Relaxed structures: AlTaO4

Films of AlTaO4 with (010) faces were cut to different thicknesses. Each has the bulk's composition, and bare surfaces. The in-plane lattice was held at the bulk's, and all atoms relaxed.

AlTaO4 (Pbcn), relaxed in PBEsol:
{"group": "Pbcn", "cell": {"a": 4.472, "b": 11.291, "c": 4.763}, "sites": [["Al", "4c", 0, 0.4349, 0.25], ["O", "8d", 0.2266, 0.3124, 0.0807], ["O", "8d", 0.2334, 0.4424, 0.5773], ["Ta", "4c", 0, 0.1686, 0.25]]}

The (010) surface of AlTaO4 (Pbcn), 5.6 Å film, relaxed in PBEsol:
12
Lattice="4.7631 0 0 0 4.472 0 0 0 17.237" pbc="T T F"
O 4.618 1.183 6.425
O 2.527 3.289 6.425
Al 1.191 2.236 7.058
Ta 3.572 0 7.45
O 2.055 1.056 8.044
O 0.326 3.416 8.044
O 4.437 1.056 9.193
O 2.708 3.416 9.193
Ta 1.191 0 9.787
Al 3.572 2.236 10.179
O 2.236 1.183 10.812
O 0.145 3.289 10.812

The (010) surface of AlTaO4 (Pbcn), 5.6 Å film, relaxed in r2SCAN:
12
Lattice="4.7604 0 0 0 4.4735 0 0 0 17.237" pbc="T T F"
O 4.619 1.184 6.426
O 2.522 3.289 6.426
Al 1.19 2.237 7.054
Ta 3.57 0 7.445
O 2.055 1.059 8.033
O 0.325 3.415 8.033
O 4.435 1.059 9.204
O 2.706 3.415 9.204
Ta 1.19 0 9.792
Al 3.57 2.237 10.183
O 2.238 1.184 10.811
O 0.142 3.289 10.811

The (010) surface of AlTaO4 (Pbcn), 11.3 Å film, relaxed in PBEsol:
24
Lattice="4.7631 0 0 0 4.472 0 0 0 22.8826" pbc="T T F"
O 0.08 0.957 6.411
O 2.301 3.515 6.411
Al 1.191 2.236 7.088
Ta 3.572 0 7.408
O 2.478 1.455 8.021
O 4.667 3.017 8.021
O 4.709 0.791 9.233
O 2.436 3.682 9.233
Al 3.572 2.236 9.424
Ta 1.191 0 10.463
O 2.536 1.452 10.769
O 4.608 3.02 10.769
O 0.155 0.784 12.114
O 2.227 3.688 12.114
Ta 3.572 2.236 12.419
Al 1.191 0 13.459
O 2.327 1.446 13.649
O 0.055 3.027 13.649
O 0.096 0.781 14.862
O 2.286 3.691 14.862
Ta 1.191 2.236 15.475
Al 3.572 0 15.794
O 2.462 1.279 16.471
O 4.683 3.193 16.471

The (010) surface of AlTaO4 (Pbcn), 11.3 Å film, relaxed in r2SCAN:
24
Lattice="4.7604 0 0 0 4.4735 0 0 0 22.8826" pbc="T T F"
O 0.082 0.961 6.411
O 2.298 3.512 6.411
Al 1.19 2.237 7.087
Ta 3.57 0 7.399
O 2.477 1.455 8.011
O 4.663 3.018 8.011
O 4.708 0.797 9.235
O 2.432 3.676 9.235
Al 3.57 2.237 9.421
Ta 1.19 0 10.461
O 2.537 1.453 10.76
O 4.603 3.021 10.76
O 0.157 0.784 12.123
O 2.223 3.69 12.123
Ta 3.57 2.237 12.421
Al 1.19 0 13.461
O 2.328 1.439 13.648
O 0.052 3.034 13.648
O 0.097 0.782 14.871
O 2.283 3.692 14.871
Ta 1.19 2.237 15.483
Al 3.57 0 15.796
O 2.462 1.275 16.471
O 4.678 3.198 16.471

The (010) surface of AlTaO4 (Pbcn), 16.9 Å film, relaxed in PBEsol:
36
Lattice="4.7631 0 0 0 4.472 0 0 0 28.5281" pbc="T T F"
O 0.08 0.957 6.412
O 2.301 3.515 6.412
Al 1.191 2.236 7.092
Ta 3.572 0 7.408
O 2.48 1.454 8.019
O 4.664 3.018 8.019
O 4.727 0.8 9.236
O 2.418 3.672 9.236
Al 3.572 2.236 9.409
Ta 1.191 0 10.487
O 2.598 1.394 10.761
O 4.546 3.078 10.761
O 0.339 0.957 12.13
O 2.042 3.516 12.13
Ta 3.572 2.236 12.378
Al 1.191 0 13.516
O 2.748 1.051 13.631
O 4.397 3.421 13.631
O 0.366 1.051 14.897
O 2.015 3.421 14.897
Al 3.572 0 15.013
Ta 1.191 2.236 16.15
O 2.721 0.957 16.398
O 4.424 3.516 16.398
O 0.217 1.394 17.768
O 2.165 3.078 17.768
Ta 3.572 0 18.041
Al 1.191 2.236 19.119
O 2.346 0.8 19.292
O 0.036 3.672 19.292
O 0.099 1.454 20.509
O 2.283 3.018 20.509
Ta 1.191 0 21.12
Al 3.572 2.236 21.436
O 2.462 0.957 22.116
O 4.683 3.515 22.116

The (010) surface of AlTaO4 (Pbcn), 16.9 Å film, relaxed in r2SCAN:
36
Lattice="4.7604 0 0 0 4.4735 0 0 0 28.5281" pbc="T T F"
O 0.083 0.962 6.413
O 2.298 3.512 6.413
Al 1.19 2.237 7.093
Ta 3.57 0 7.399
O 2.481 1.453 8.011
O 4.66 3.02 8.011
O 4.728 0.809 9.238
O 2.413 3.665 9.238
Al 3.57 2.237 9.409
Ta 1.19 0 10.484
O 2.6 1.395 10.755
O 4.541 3.079 10.755
O 0.34 0.956 12.138
O 2.04 3.518 12.138
Ta 3.57 2.237 12.384
Al 1.19 0 13.517
O 2.744 1.05 13.632
O 4.396 3.424 13.632
O 0.364 1.05 14.896
O 2.016 3.424 14.896
Al 3.57 0 15.011
Ta 1.19 2.237 16.144
O 2.72 0.956 16.391
O 4.42 3.518 16.391
O 0.22 1.395 17.774
O 2.16 3.079 17.774
Ta 3.57 0 18.044
Al 1.19 2.237 19.119
O 2.347 0.809 19.29
O 0.033 3.665 19.29
O 0.1 1.453 20.517
O 2.28 3.02 20.517
Ta 1.19 0 21.129
Al 3.57 2.237 21.435
O 2.463 0.962 22.116
O 4.678 3.512 22.116
